Relaxed structures: Ba2Sr3InGa5

In Ba2Sr3InGa5, one Sr atom in 12 (14-fold site) was replaced by Sc, Y or La. All runs used one cell of 44 atoms, in which the atoms and the lattice relaxed.

Ba2Sr3InGa5 (P-6m2), relaxed in r2SCAN:
{"group": "P-6m2", "cell": {"a": 5.905, "c": 10.74}, "sites": [["Ba", "2g", 0, 0, 0.2015], ["Ga", "2h", "1/3", "2/3", 0.3224], ["Ga", "3k", 0.1538, 0.3076, 0.5], ["In", "1e", "2/3", "1/3", 0], ["Sr", "1c", "1/3", "2/3", 0], ["Sr", "2i", "2/3", "1/3", 0.3333]]}

Ba2Sr3InGa5 (P-6m2), relaxed in PBEsol:
{"group": "P-6m2", "cell": {"a": 5.825, "c": 10.593}, "sites": [["Ba", "2g", 0, 0, 0.2028], ["Ga", "2i", "2/3", "1/3", 0.3165], ["Ga", "3k", 0.3108, 0.1554, 0.5], ["In", "1c", "1/3", "2/3", 0], ["Sr", "1e", "2/3", "1/3", 0], ["Sr", "2h", "1/3", "2/3", 0.3335]]}

Ba2Sr3InGa5 (P-6m2), relaxed in HSE06:
{"group": "P-6m2", "cell": {"a": 5.949, "c": 10.758}, "sites": [["Ba", "2g", 0, 0, 0.2011], ["Ga", "2i", "2/3", "1/3", 0.3215], ["Ga", "3k", 0.308, 0.154, 0.5], ["In", "1c", "1/3", "2/3", 0], ["Sr", "1e", "2/3", "1/3", 0], ["Sr", "2h", "1/3", "2/3", 0.3328]]}

Sc substituting for Sr (14-fold site) in Ba2Sr3InGa5 (P-6m2), 1 in 12, relaxed in r2SCAN:
{"group": "P3m1", "cell": {"a": 11.709, "c": 10.736}, "sites": [["Ba", "1c", "2/3", "1/3", 0.2033], ["Ba", "1c", "2/3", "1/3", 0.7984], ["Ba", "3d", 0.1595, 0.3191, 0.2014], ["Ba", "3d", 0.1712, 0.3425, 0.7993], ["Ga", "1b", "1/3", "2/3", 0.3254], ["Ga", "1b", "1/3", "2/3", 0.6713], ["Ga", "3d", 0.2403, 0.4806, 0.4975], ["Ga", "3d", 0.3266, 0.1633, 0.3146], ["Ga", "3d", 0.3324, 0.1662, 0.681], ["Ga", "3d", 0.5089, 0.2544, 0.4975], ["Ga", "6e", 0.0086, 0.2461, 0.4983], ["In", "1a", 0, 0, 0.0353], ["In", "3d", 0.0005, 0.5002, 0.9945], ["Sc", "1a", 0, 0, 0.3686], ["Sr", "1a", 0, 0, 0.6896], ["Sr", "1b", "1/3", "2/3", 0.0079], ["Sr", "3d", 0.0029, 0.5014, 0.327], ["Sr", "3d", 0.3348, 0.1674, 0.9977], ["Sr", "3d", 0.5005, 0.0009, 0.6596]]}

Sc substituting for Sr (14-fold site) in Ba2Sr3InGa5 (P-6m2), 1 in 12, relaxed in PBEsol:
{"group": "P3m1", "cell": {"a": 11.561, "c": 10.572}, "sites": [["Ba", "1c", "2/3", "1/3", 0.201], ["Ba", "1c", "2/3", "1/3", 0.7957], ["Ba", "3d", 0.1633, 0.3266, 0.7975], ["Ba", "3d", 0.1712, 0.3424, 0.2033], ["Ga", "1b", "1/3", "2/3", 0.3199], ["Ga", "1b", "1/3", "2/3", 0.6832], ["Ga", "3d", 0.2424, 0.4849, 0.5023], ["Ga", "3d", 0.3245, 0.1623, 0.6905], ["Ga", "3d", 0.3325, 0.1662, 0.3152], ["Ga", "3d", 0.5083, 0.2541, 0.5026], ["Ga", "6e", 0.0086, 0.2467, 0.5022], ["In", "1a", 0, 0, 0.9459], ["In", "3d", 0.5002, 0.0004, 0.0058], ["Sc", "1a", 0, 0, 0.6377], ["Sr", "1a", 0, 0, 0.3138], ["Sr", "1b", "1/3", "2/3", 0.9966], ["Sr", "3d", 0.0012, 0.5006, 0.6717], ["Sr", "3d", 0.3329, 0.1664, 0.0022], ["Sr", "3d", 0.5007, 0.0014, 0.3398]]}

Sc substituting for Sr (14-fold site) in Ba2Sr3InGa5 (P-6m2), 1 in 12, relaxed in HSE06:
{"group": "P3m1", "cell": {"a": 11.79, "c": 10.752}, "sites": [["Ba", "1c", "2/3", "1/3", 0.2036], ["Ba", "1c", "2/3", "1/3", 0.7998], ["Ba", "3d", 0.1609, 0.3218, 0.2015], ["Ba", "3d", 0.1716, 0.3432, 0.799], ["Ga", "1b", "1/3", "2/3", 0.324], ["Ga", "1b", "1/3", "2/3", 0.6736], ["Ga", "3d", 0.2408, 0.4816, 0.4977], ["Ga", "3d", 0.326, 0.163, 0.3126], ["Ga", "3d", 0.3318, 0.1659, 0.6815], ["Ga", "3d", 0.5086, 0.2543, 0.4977], ["Ga", "6e", 0.0085, 0.2461, 0.4976], ["In", "1a", 0, 0, 0.0493], ["In", "3d", 0.0004, 0.5002, 0.9936], ["Sc", "1a", 0, 0, 0.3652], ["Sr", "1a", 0, 0, 0.6903], ["Sr", "1b", "1/3", "2/3", 0.0073], ["Sr", "3d", 0.0026, 0.5013, 0.3263], ["Sr", "3d", 0.3342, 0.1671, 0.9975], ["Sr", "3d", 0.5007, 0.0014, 0.6597]]}

Y substituting for Sr (14-fold site) in Ba2Sr3InGa5 (P-6m2), 1 in 12, relaxed in r2SCAN:
{"group": "P3m1", "cell": {"a": 11.734, "c": 10.731}, "sites": [["Ba", "1c", "2/3", "1/3", 0.1998], ["Ba", "1c", "2/3", "1/3", 0.7971], ["Ba", "3d", 0.165, 0.3301, 0.7998], ["Ba", "3d", 0.1703, 0.3406, 0.2019], ["Ga", "1b", "1/3", "2/3", 0.3248], ["Ga", "1b", "1/3", "2/3", 0.6783], ["Ga", "3d", 0.2422, 0.4844, 0.5019], ["Ga", "3d", 0.3268, 0.1634, 0.6838], ["Ga", "3d", 0.3323, 0.1661, 0.3199], ["Ga", "3d", 0.5099, 0.2549, 0.5017], ["Ga", "6e", 0.0103, 0.2498, 0.5013], ["In", "1a", 0, 0, 0.9659], ["In", "3d", 0.5001, 0.0002, 0.0037], ["Sr", "1a", 0, 0, 0.3149], ["Sr", "1b", "1/3", "2/3", 0.9978], ["Sr", "3d", 0.0008, 0.5004, 0.6705], ["Sr", "3d", 0.3331, 0.1665, 0.0007], ["Sr", "3d", 0.5006, 0.0012, 0.3383], ["Y", "1a", 0, 0, 0.647]]}

Y substituting for Sr (14-fold site) in Ba2Sr3InGa5 (P-6m2), 1 in 12, relaxed in PBEsol:
{"group": "P3m1", "cell": {"a": 11.591, "c": 10.568}, "sites": [["Ba", "1c", "2/3", "1/3", 0.2003], ["Ba", "1c", "2/3", "1/3", 0.7965], ["Ba", "3d", 0.1655, 0.3309, 0.7993], ["Ba", "3d", 0.1704, 0.3407, 0.2028], ["Ga", "1b", "1/3", "2/3", 0.3186], ["Ga", "1b", "1/3", "2/3", 0.6843], ["Ga", "3d", 0.2432, 0.4864, 0.5019], ["Ga", "3d", 0.326, 0.163, 0.6886], ["Ga", "3d", 0.3329, 0.1664, 0.3153], ["Ga", "3d", 0.5091, 0.2546, 0.5022], ["Ga", "6e", 0.0097, 0.2498, 0.5012], ["In", "1a", 0, 0, 0.962], ["In", "3d", 0.5003, 0.0005, 0.0041], ["Sr", "1a", 0, 0, 0.3144], ["Sr", "1b", "1/3", "2/3", 0.9987], ["Sr", "3d", 0.0005, 0.5003, 0.6703], ["Sr", "3d", 0.3326, 0.1663, 0.0011], ["Sr", "3d", 0.5006, 0.0012, 0.3384], ["Y", "1a", 0, 0, 0.6465]]}

Y substituting for Sr (14-fold site) in Ba2Sr3InGa5 (P-6m2), 1 in 12, relaxed in HSE06:
{"group": "P3m1", "cell": {"a": 11.811, "c": 10.76}, "sites": [["Ba", "1c", "2/3", "1/3", 0.199], ["Ba", "1c", "2/3", "1/3", 0.7967], ["Ba", "3d", 0.1651, 0.3301, 0.7996], ["Ba", "3d", 0.1709, 0.3417, 0.2023], ["Ga", "1b", "1/3", "2/3", 0.3231], ["Ga", "1b", "1/3", "2/3", 0.6797], ["Ga", "3d", 0.2427, 0.4854, 0.5019], ["Ga", "3d", 0.3262, 0.1631, 0.6849], ["Ga", "3d", 0.3321, 0.1661, 0.3193], ["Ga", "3d", 0.5096, 0.2548, 0.5018], ["Ga", "6e", 0.0102, 0.2499, 0.5015], ["In", "1a", 0, 0, 0.9607], ["In", "3d", 0.5002, 0.0003, 0.0045], ["Sr", "1a", 0, 0, 0.3126], ["Sr", "1b", "1/3", "2/3", 0.9974], ["Sr", "3d", 0.0009, 0.5005, 0.6714], ["Sr", "3d", 0.3331, 0.1665, 0.0011], ["Sr", "3d", 0.5008, 0.0016, 0.3386], ["Y", "1a", 0, 0, 0.6458]]}

La substituting for Sr (14-fold site) in Ba2Sr3InGa5 (P-6m2), 1 in 12, relaxed in r2SCAN:
{"group": "P3m1", "cell": {"a": 11.763, "c": 10.741}, "sites": [["Ba", "1c", "2/3", "1/3", 0.1998], ["Ba", "1c", "2/3", "1/3", 0.798], ["Ba", "3d", 0.1653, 0.3306, 0.7994], ["Ba", "3d", 0.1684, 0.3369, 0.2012], ["Ga", "1b", "1/3", "2/3", 0.3223], ["Ga", "1b", "1/3", "2/3", 0.6789], ["Ga", "3d", 0.2432, 0.4864, 0.5008], ["Ga", "3d", 0.3299, 0.165, 0.6808], ["Ga", "3d", 0.333, 0.1665, 0.3205], ["Ga", "3d", 0.5117, 0.2558, 0.501], ["Ga", "6e", 0.0114, 0.2533, 0.5003], ["In", "1a", 0, 0, 0.9835], ["In", "3d", 0.5002, 0.0003, 0.0014], ["La", "1a", 0, 0, 0.6598], ["Sr", "1a", 0, 0, 0.3245], ["Sr", "1b", "1/3", "2/3", 0.9992], ["Sr", "3d", 0.0006, 0.5003, 0.6688], ["Sr", "3d", 0.3335, 0.1668, 0.0005], ["Sr", "3d", 0.5005, 0.0009, 0.3361]]}

La substituting for Sr (14-fold site) in Ba2Sr3InGa5 (P-6m2), 1 in 12, relaxed in PBEsol:
{"group": "P3m1", "cell": {"a": 11.614, "c": 10.577}, "sites": [["Ba", "1c", "2/3", "1/3", 0.1998], ["Ba", "1c", "2/3", "1/3", 0.7973], ["Ba", "3d", 0.1649, 0.3297, 0.7987], ["Ba", "3d", 0.1686, 0.3372, 0.2019], ["Ga", "1b", "1/3", "2/3", 0.3165], ["Ga", "1b", "1/3", "2/3", 0.6847], ["Ga", "3d", 0.244, 0.488, 0.5008], ["Ga", "3d", 0.3295, 0.1648, 0.686], ["Ga", "3d", 0.3334, 0.1667, 0.3154], ["Ga", "3d", 0.5106, 0.2553, 0.5013], ["Ga", "6e", 0.0105, 0.2528, 0.5003], ["In", "1a", 0, 0, 0.9823], ["In", "3d", 0.5003, 0.0005, 0.0018], ["La", "1a", 0, 0, 0.659], ["Sr", "1a", 0, 0, 0.324], ["Sr", "1b", "1/3", "2/3", 0.9992], ["Sr", "3d", 0.0007, 0.5003, 0.6689], ["Sr", "3d", 0.3333, 0.1667, 0.0008], ["Sr", "3d", 0.5005, 0.0011, 0.3365]]}

La substituting for Sr (14-fold site) in Ba2Sr3InGa5 (P-6m2), 1 in 12, relaxed in HSE06:
{"group": "P3m1", "cell": {"a": 11.837, "c": 10.774}, "sites": [["Ba", "1c", "2/3", "1/3", 0.2026], ["Ba", "1c", "2/3", "1/3", 0.8004], ["Ba", "3d", 0.1659, 0.3317, 0.2007], ["Ba", "3d", 0.1689, 0.3378, 0.7981], ["Ga", "1b", "1/3", "2/3", 0.3198], ["Ga", "1b", "1/3", "2/3", 0.6788], ["Ga", "3d", 0.2435, 0.4869, 0.499], ["Ga", "3d", 0.3292, 0.1646, 0.3178], ["Ga", "3d", 0.3327, 0.1664, 0.6805], ["Ga", "3d", 0.511, 0.2555, 0.4989], ["Ga", "6e", 0.011, 0.2528, 0.4995], ["In", "1a", 0, 0, 0.0209], ["In", "3d", 0.5003, 0.0005, 0.9978], ["La", "1a", 0, 0, 0.3419], ["Sr", "1a", 0, 0, 0.6781], ["Sr", "1b", "1/3", "2/3", 0.0007], ["Sr", "3d", 0.0004, 0.5002, 0.3304], ["Sr", "3d", 0.3333, 0.1667, 0.9996], ["Sr", "3d", 0.5006, 0.0012, 0.6635]]}
